Relaxed structures: WMoS3Se

The amount of Nb in WMoS3Se was varied, by putting it in place of one W atom (site 1 of 2) in cells of 36 and 24 atoms. In each cell the atoms and the lattice relaxed.

Nb substituting for W (site 1 of 2) in WMoS3Se (P3m1), 16.7% Nb, spin-polarized, relaxed in PBE+D3(BJ) (VASP):
{"group": "P31m", "cell": {"a": 5.536, "c": 24.393}, "sites": [["Mo", "1a", 0, 0, 0.3789], ["Mo", "2b", "1/3", "2/3", 0.3789], ["Mo", "3c", 0, 0.6667, 0.625], ["Nb", "1a", 0, 0, 0.8676], ["S", "1a", 0, 0, 0.0598], ["S", "1a", 0, 0, 0.5615], ["S", "1a", 0, 0, 0.6884], ["S", "2b", "1/3", "2/3", 0.0599], ["S", "2b", "1/3", "2/3", 0.5615], ["S", "2b", "1/3", "2/3", 0.6884], ["S", "3c", 0, 0.6603, 0.8043], ["S", "3c", 0, 0.6667, 0.4424], ["S", "3c", 0, 0.6667, 0.3154], ["Se", "1a", 0, 0, 0.1941], ["Se", "2b", "1/3", "2/3", 0.1941], ["Se", "3c", 0, 0.6626, 0.9392], ["W", "2b", "1/3", "2/3", 0.8677], ["W", "3c", 0, 0.6667, 0.1233]]}

Nb substituting for W (site 1 of 2) in WMoS3Se (P3m1), 25% Nb, spin-polarized, relaxed in PBE+D3(BJ) (VASP):
24
Lattice="1.5995 2.7703 0 -3.1989 0 0 0 0 48.8883" pbc="T T T"
S 0 1.847 1.492
W -1.599 0.923 3.039
Se 0 1.847 4.767
S -1.599 0.923 7.725
Mo 0 1.847 9.272
S -1.599 0.923 10.822
S 0 1.847 13.711
Mo -1.599 0.923 15.258
S 0 1.847 16.807
S -1.599 0.923 19.623
Nb 0 1.847 21.199
Se -1.599 0.923 22.991
S 0 1.847 25.918
W -1.599 0.923 27.463
Se 0 1.847 29.19
S -1.599 0.923 32.14
Mo 0 1.847 33.688
S -1.599 0.923 35.237
S 0 1.847 38.143
Mo -1.599 0.923 39.691
S 0 1.847 41.24
S -1.599 0.923 44.141
W 0 1.847 45.686
Se -1.599 0.923 47.414
